Relaxed structures: Cd2Zn3S4Te

In Cd2Zn3S4Te, every Zn atom was replaced by Be or Mg. Each began in the structure of Cd2Zn3S4Te, and the atoms and the lattice relaxed within its symmetry.

Cd2Zn3S4Te (R3m), relaxed in PW91 (SIESTA):
{"group": "R3m", "cell": {"a": 4.073, "c": 51.021}, "sites": [["Cd", "3a", 0, 0, 0.1249], ["Cd", "3a", 0, 0, 0.2701], ["S", "3a", 0, 0, 0.0752], ["S", "3a", 0, 0, 0.2198], ["S", "3a", 0, 0, 0.6817], ["S", "3a", 0, 0, 0.9553], ["Te", "3a", 0, 0, 0.4867], ["Zn", "3a", 0, 0, 0.0017], ["Zn", "3a", 0, 0, 0.5397], ["Zn", "3a", 0, 0, 0.7282]]}

Cd2Mg3S4Te (R3m), relaxed in PW91 (SIESTA):
{"group": "R3m", "cell": {"a": 4.218, "c": 51.493}, "sites": [["Cd", "3a", 0, 0, 0.7297], ["Cd", "3a", 0, 0, 0.8741], ["Mg", "3a", 0, 0, 0.2705], ["Mg", "3a", 0, 0, 0.4599], ["Mg", "3a", 0, 0, 0.9984], ["S", "3a", 0, 0, 0.0467], ["S", "3a", 0, 0, 0.3186], ["S", "3a", 0, 0, 0.7799], ["S", "3a", 0, 0, 0.9239], ["Te", "3a", 0, 0, 0.515]]}
